Relaxed structures: Pt2Bi3Te

In Pt2Bi3Te, one Pt atom in 12 (next to 6 Bi) was replaced by Pd or Pb. All runs used one cell of 36 atoms, in which the atoms and the lattice relaxed.

Pt2Bi3Te (P-3), relaxed in r2SCAN+SOC:
{"group": "P-3", "cell": {"a": 8.159, "c": 5.734}, "sites": [["Bi", "6g", 0.163, 0.3263, 0.2627], ["Pt", "1a", 0, 0, 0], ["Pt", "3e", 0, 0.5, 0], ["Te", "2d", "1/3", "2/3", 0.7882]]}

Pd substituting for Pt (next to 6 Bi) in Pt2Bi3Te (P-3), 1 in 12, relaxed in r2SCAN:
{"group": "R-3", "cell": {"a": 14.136, "c": 16.884}, "sites": [["Bi", "18f", 0.0001, 0.1628, 0.0887], ["Bi", "18f", 0.0002, 0.8366, 0.5781], ["Bi", "18f", 0.0006, 0.1637, 0.7551], ["Pd", "3a", 0, 0, 0], ["Pt", "6c", 0, 0, 0.3334], ["Pt", "9e", 0, 0.5, 0], ["Pt", "18f", 0.0004, 0.5004, 0.6668], ["Te", "18f", 0, 0.333, 0.2608]]}

Pd substituting for Pt (next to 6 Bi) in Pt2Bi3Te (P-3), 1 in 12, relaxed in PBEsol:
{"group": "R-3", "cell": {"a": 14.028, "c": 16.519}, "sites": [["Bi", "18f", 0, 0.1634, 0.0905], ["Bi", "18f", 0.0003, 0.8358, 0.5763], ["Bi", "18f", 0.0005, 0.1644, 0.7569], ["Pd", "3a", 0, 0, 0], ["Pt", "6c", 0, 0, 0.3334], ["Pt", "9e", 0, 0.5, 0], ["Pt", "18f", 0.0004, 0.5003, 0.6668], ["Te", "18f", 0, 0.3331, 0.2582]]}

Pd substituting for Pt (next to 6 Bi) in Pt2Bi3Te (P-3), 1 in 12, relaxed in r2SCAN+SOC:
{"group": "R-3", "cell": {"a": 14.125, "c": 17.195}, "sites": [["Bi", "18f", 0.0001, 0.8372, 0.9118], ["Bi", "18f", 0.0003, 0.8366, 0.5791], ["Bi", "18f", 0.0006, 0.1637, 0.7538], ["Pd", "3a", 0, 0, 0], ["Pt", "6c", 0, 0, 0.3337], ["Pt", "9e", 0, 0.5, 0], ["Pt", "18f", 0.0008, 0.5005, 0.6669], ["Te", "18f", 0.0002, 0.6671, 0.7374]]}

Pd substituting for Pt (next to 6 Bi) in Pt2Bi3Te (P-3), 1 in 12, relaxed in HSE06:
{"group": "R-3", "cell": {"a": 14.202, "c": 16.589}, "sites": [["Bi", "18f", 0.0001, 0.8366, 0.5792], ["Bi", "18f", 0.0001, 0.1631, 0.0872], ["Bi", "18f", 0.0004, 0.1635, 0.7541], ["Pd", "3a", 0, 0, 0], ["Pt", "6c", 0, 0, 0.3334], ["Pt", "9e", 0, 0.5, 0], ["Pt", "18f", 0.0001, 0.5002, 0.6667], ["Te", "18f", 0.0001, 0.3331, 0.2623]]}

Pb substituting for Pt (next to 6 Bi) in Pt2Bi3Te (P-3), 1 in 12, relaxed in r2SCAN:
{"group": "R-3", "cell": {"a": 14.25, "c": 16.77}, "sites": [["Bi", "18f", 0.0004, 0.8134, 0.9044], ["Bi", "18f", 0.0014, 0.8386, 0.2437], ["Bi", "18f", 0.0024, 0.1631, 0.4217], ["Pb", "3a", 0, 0, 0], ["Pt", "6c", 0, 0, 0.3321], ["Pt", "9e", 0, 0.5, 0], ["Pt", "18f", 0.0032, 0.5022, 0.3335], ["Te", "18f", 0.0008, 0.6654, 0.0728]]}

Pb substituting for Pt (next to 6 Bi) in Pt2Bi3Te (P-3), 1 in 12, relaxed in PBEsol:
{"group": "R-3", "cell": {"a": 14.167, "c": 16.394}, "sites": [["Bi", "18f", 0.0006, 0.8127, 0.9024], ["Bi", "18f", 0.0012, 0.8379, 0.2418], ["Bi", "18f", 0.0024, 0.1638, 0.4232], ["Pb", "3a", 0, 0, 0], ["Pt", "6c", 0, 0, 0.3319], ["Pt", "9e", 0, 0.5, 0], ["Pt", "18f", 0.003, 0.5027, 0.3338], ["Te", "18f", 0.0005, 0.6692, 0.4081]]}

Pb substituting for Pt (next to 6 Bi) in Pt2Bi3Te (P-3), 1 in 12, relaxed in r2SCAN+SOC:
{"group": "R-3", "cell": {"a": 14.273, "c": 17.008}, "sites": [["Bi", "18f", 0.0007, 0.8147, 0.9051], ["Bi", "18f", 0.0012, 0.8382, 0.2456], ["Bi", "18f", 0.002, 0.1628, 0.4207], ["Pb", "3a", 0, 0, 0], ["Pt", "6c", 0, 0, 0.3323], ["Pt", "9e", 0, 0.5, 0], ["Pt", "18f", 0.0026, 0.5016, 0.3331], ["Te", "18f", 0.0001, 0.3348, 0.9292]]}

Pb substituting for Pt (next to 6 Bi) in Pt2Bi3Te (P-3), 1 in 12, relaxed in HSE06:
{"group": "R-3", "cell": {"a": 14.237, "c": 16.577}, "sites": [["Bi", "18f", 0.0002, 0.8129, 0.9045], ["Bi", "18f", 0.0015, 0.8386, 0.2435], ["Bi", "18f", 0.0025, 0.1631, 0.4217], ["Pb", "3a", 0, 0, 0], ["Pt", "6c", 0, 0, 0.332], ["Pt", "9e", 0, 0.5, 0], ["Pt", "18f", 0.0035, 0.5021, 0.3334], ["Te", "18f", 0.0004, 0.6651, 0.0721]]}
